Computed properties of Zr4GaC2P (P-6m2)

The starting structure is a calculated one from the Open Quantum Materials Database.

PBEsol: plane-wave DFT (our DFT code), gave the structure
HSE06: hybrid DFT (our DFT code), relaxed for itself
PET-OMAD-S: machine-learned potential, relaxed for itself
r2SCAN: meta-GGA DFT (our DFT code), relaxed for itself

Computing times, on virtual CPUs of a shared AMD EPYC server
Method | k-points | One run
PBEsol (our DFT code) | 12×12×3 | 24 s on 1 CPU
r2SCAN (our DFT code) | 12×12×3 | 46 s on 1 CPU
MS-PBEl (VASP) | 12×12×3 | not given
HSE06 (our DFT code) | 10×10×3 | 50 s on 4 CPUs
PET-OMAD-S | n/a | under 1 s on 1 CPU
One run is the wall time to compute the 8-atom cell from scratch, at fixed geometry with those k-points, plus any analysis of its bands, orbitals and charges, which differs between methods.

The formation energy's elemental references include diamond-cubic C and orthorhombic P. HSE06 tends to make a metal's bands too wide and its moments too large, so a GGA is often nearer to measurement. The density of states is a broadened average over interpolated bands, and can be 20% or more from the value at the Fermi level itself.

Property | PBEsol | HSE06 | PET-OMAD-S | r2SCAN
Formation energy (eV/atom) | −0.982 | −1.061 | −1.005 | −1.061
Volume per atom (Å³) | 15.98 | 16.27 | 15.94 | 16.42
Bulk modulus (GPa) | 154 | n/a | 140 | n/a
Density of states at E_F (states/eV per atom) | 0.43 | 0.30 | n/a | 0.36
Shear modulus (GPa) | 98 | n/a | 92 | n/a
Debye temperature from elasticity (K) | 515 | n/a | 498 | n/a
Highest phonon at Γ (cm⁻¹) | 538 | n/a | 542 | n/a

It has no band gap in PBEsol, and the states at the Fermi level are mainly Zr d. It has none in HSE06 either.

At 0 K, PBEsol finds an imaginary vibration in a supercell of 256 atoms, which may only come from too few k-points.

{"space_group": "P-6m2 (No. 187)", "abc_angstrom": [3.36, 3.36, 13.074], "angles": [90, 90, 120], "sites": [["C", "2h", 0.3333, 0.6667, 0.2633], ["P", "1b", 0, 0, 0.5], ["Ga", "1e", 0.6667, 0.3333, 0], ["Zr", "2i", 0.6667, 0.3333, 0.3624], ["Zr", "2g", 0, 0, 0.1691]]}